Relaxed structures: HfZrTiN3

In HfZrTiN3, one N atom in 15 (site 2 of 3) was replaced by B, C or O. All runs used one cell of 30 atoms, in which the atoms and the lattice relaxed.

HfZrTiN3 (C2), relaxed in r2SCAN:
{"group": "C2", "cell": {"a": 5.469, "b": 9.477, "c": 3.161, "beta": 125.28}, "sites": [["Hf", "2a", 0, 0.3315, 0], ["N", "2b", 0, 0.1716, 0.5], ["N", "2b", 0, 0.5012, 0.5], ["N", "2b", 0, 0.8269, 0.5], ["Ti", "2a", 0, 0.6656, 0], ["Zr", "2a", 0, 0.0033, 0]]}

B substituting for N (site 2 of 3) in HfZrTiN3 (C2), 1 in 15, relaxed in r2SCAN:
30
Lattice="4.7545 2.2411 -4.7541 4.7545 2.2411 4.7541 6.3461 -4.4967 0" pbc="T T T"
Zr 11.088 -2.255 -4.748
N 7.906 0.01 -4.73
Ti 6.342 -0.006 -3.154
Ti 9.493 -0.041 -3.176
N 9.515 -2.254 -3.108
N 6.345 2.212 -3.126
Hf 7.917 -2.274 -1.607
Hf 11.113 -2.234 -1.607
N 4.749 0.022 -1.643
N 7.935 -0.034 -1.643
N 11.069 -0.006 -1.647
Hf 7.947 2.219 -1.599
N 9.515 -2.254 -0.023
N 6.351 -2.232 0.017
Zr 3.181 0.008 0.039
Zr 6.342 -0.006 0.01
Zr 9.503 -0.019 0.039
Zr 12.697 -0.012 0.006
N 6.333 2.221 0.017
N 9.533 2.219 0.024
Ti 7.963 -2.264 1.606
Ti 11.067 -2.244 1.606
N 4.774 -0.027 1.617
N 7.911 0.016 1.617
N 11.093 0.018 1.628
Ti 7.946 2.271 1.578
B 9.515 -2.254 3.088
Hf 6.342 -0.006 3.146
N 6.37 2.235 3.108
Hf 9.492 0.01 3.156

B substituting for N (site 2 of 3) in HfZrTiN3 (C2), 1 in 15, relaxed in PBEsol:
30
Lattice="4.7177 2.2268 -4.7202 4.7177 2.2268 4.7202 6.2983 -4.4705 0" pbc="T T T"
N 7.85 0.004 -4.683
Zr 4.718 2.226 -4.707
Ti 9.428 -0.032 -3.155
N 9.443 -2.242 -3.098
Ti 6.293 -0.007 -3.14
N 6.297 2.203 -3.105
Hf 7.859 -2.256 -1.588
Hf 11.026 -2.228 -1.588
N 4.716 0.021 -1.639
N 7.871 -0.035 -1.639
N 10.991 -0.008 -1.642
Hf 7.884 2.193 -1.584
N 6.298 -2.225 0.028
N 9.443 -2.242 -0.001
Zr 3.153 0.005 0.031
Zr 6.293 -0.007 0.012
Zr 9.434 -0.019 0.031
Zr 12.587 -0.013 0.013
N 6.289 2.212 0.028
N 9.455 2.209 0.037
Ti 7.884 -2.248 1.579
Ti 11.001 -2.237 1.579
N 4.735 -0.024 1.601
N 7.852 0.01 1.601
N 11.007 0.01 1.615
Ti 7.877 2.245 1.565
B 9.443 -2.242 3.061
Hf 6.293 -0.007 3.132
Hf 9.421 0.02 3.136
N 6.314 2.222 3.078

C substituting for N (site 2 of 3) in HfZrTiN3 (C2), 1 in 15, relaxed in r2SCAN:
30
Lattice="4.7456 2.2357 -4.7439 4.7456 2.2357 4.7439 6.3327 -4.4826 0" pbc="T T T"
N 7.899 0.003 -4.726
Ti 9.467 -0.028 -3.176
N 9.496 -2.246 -3.105
Ti 6.33 -0.005 -3.148
N 6.329 2.222 -3.123
Hf 7.904 -2.259 -1.603
Hf 11.088 -2.232 -1.603
N 4.738 0.011 -1.641
N 7.921 -0.02 -1.641
N 11.06 -0.005 -1.645
Hf 7.925 2.236 -1.599
N 6.337 -2.233 0.017
N 9.496 -2.246 -0.01
Zr 3.175 0.003 0.036
Zr 6.33 -0.005 0.01
Zr 9.484 -0.012 0.036
Zr 12.684 -0.012 0.001
Zr 15.799 -0.008 0.001
N 6.322 2.224 0.017
N 9.505 2.224 0.018
Ti 7.971 -2.253 1.617
Ti 11.021 -2.239 1.617
N 4.758 -0.013 1.619
N 7.901 0.004 1.619
N 11.075 0.005 1.621
Ti 7.937 2.255 1.568
C 9.496 -2.246 3.095
Hf 6.33 -0.005 3.142
Hf 9.48 -0.009 3.145
N 6.345 2.232 3.099

O substituting for N (site 2 of 3) in HfZrTiN3 (C2), 1 in 15, relaxed in r2SCAN:
30
Lattice="4.7437 2.2339 -4.7504 4.7437 2.2339 4.7504 6.3207 -4.4586 0" pbc="T T T"
N 7.906 0.004 -4.741
Zr 4.78 2.227 -4.674
Ti 6.323 0.004 -3.218
Ti 9.525 0.015 -3.187
N 9.484 -2.226 -3.123
N 6.336 2.254 -3.103
Hf 7.905 -2.214 -1.598
N 4.748 -0.005 -1.649
N 7.899 0.012 -1.649
N 11.083 0.003 -1.639
Hf 4.742 2.221 -1.598
Hf 7.895 2.172 -1.582
N 6.303 -2.237 -0.011
Zr 3.149 0.007 0.038
Zr 9.498 0.001 0.038
N 6.344 2.244 -0.011
N 9.484 2.237 0.009
N 9.484 -2.226 0.052
Zr 6.323 0.004 0.055
Zr 12.61 0.014 0.077
Ti 7.779 -2.223 1.484
Ti 4.867 2.23 1.484
N 4.723 0.02 1.645
N 7.924 -0.013 1.645
N 11.054 -0.013 1.648
Ti 7.865 2.226 1.563
O 9.484 -2.226 3.12
Hf 6.323 0.004 3.144
N 6.308 2.238 3.112
Hf 9.495 0.069 3.168
